Crystal record: ScAuC2 (Amm2)

ScAuC2 was built from ScNiC2 (Amm2) by replacing Ni by Au.

How was it computed?
We optimised the atoms and lattice with plane-wave r2SCAN in our DFT code, keeping the symmetry. For comparison we relaxed it with the hybrid HSE06 (our DFT code).

Computing times, on virtual CPUs of a shared AMD EPYC server
Method | k-points | One run
r2SCAN (our DFT code) | 11×10×10 | 55 s on 1 CPU
r2SCAN (VASP) | 11×10×10 | not given
r2SCAN (our DFT code, second run) | 11×10×10 | 35 s on 1 CPU
TM (VASP) | 11×10×10 | not given
HSE06 (our DFT code) | 9×8×8 | 64 s on 2 CPUs
One run is the wall time to compute the 4-atom cell from scratch, at fixed geometry with those k-points, plus any analysis of its bands, orbitals and charges, which differs between methods.

The cell's proportions changed by 36% as it relaxed. A machine-learned potential finds that this structure, once disturbed, distorts and gains at least 185 meV per atom. The formation energy's elemental references include diamond-cubic C. The plasma energy is the unscreened one, from the bands' slopes on the Fermi surface, which was sampled on a fine grid of its own, and not on the k-mesh. It is not the plasmon's energy, which is shifted by transitions between bands. Among metals that have been measured, Drude fits to optical data mostly come within 10% of such values for simple and noble metals. They are up to about 40% lower for transition metals and their compounds, and lower still for strongly correlated ones. The mean over directions is a root mean square. Spin-orbit coupling can matter with Au: in tests on metals with 5d elements, it lowered the plasma energy by 5% typically and 17% at most. The product ρλ of resistivity and mean free path follows from the Fermi surface alone, which was sampled on a fine grid of its own, and not on the k-mesh. It assumes one mean free path λ for all electrons, and gives neither ρ nor λ by itself. The smaller it is, the less resistivity a thin film's or wire's surfaces add. As a guide to real films it is rough: among metals that have been measured, fits to resistivity against thickness match it for some, and are larger for most, at times tenfold. The mean over directions is a harmonic one. Spin-orbit coupling can matter with Au: in tests on W and Pt, it raised ρλ by 10 to 25%. HSE06 tends to make a metal's bands too wide and its moments too large, so a GGA is often nearer to measurement.

Where are the atoms?
data_ScAuC2
_symmetry_space_group_name_H-M 'Amm2'
_symmetry_Int_Tables_number 38
_cell_length_a 3.226
_cell_length_b 4.246
_cell_length_c 8.063
_cell_angle_alpha 90
_cell_angle_beta 90
_cell_angle_gamma 90
loop_
_atom_site_label
_atom_site_fract_x
_atom_site_fract_y
_atom_site_fract_z
C1 0.5 0.1554 0.3268
Sc1 0 0 0.9347
Au1 0.5 0 0.6183

What does the calculation predict?
Method | Formation energy (eV/atom) | Volume per atom (Å³) | Drude plasma energy (mean over directions), in eV | Resistivity times mean free path, ρλ (mean over directions), in 10⁻¹⁶ Ω m²
r2SCAN | 0.241 | 13.81 | 4.04 | 16.6
HSE06 | 0.365 | 13.81 | n/a | n/a

It has no band gap in r2SCAN, and the states at the Fermi level are mainly Sc d and C p. It has none in HSE06 either.

What is known of its stability?
At 0 K, PBEsol in our DFT code finds it unstable against strain. In r2SCAN it is unstable against its elements.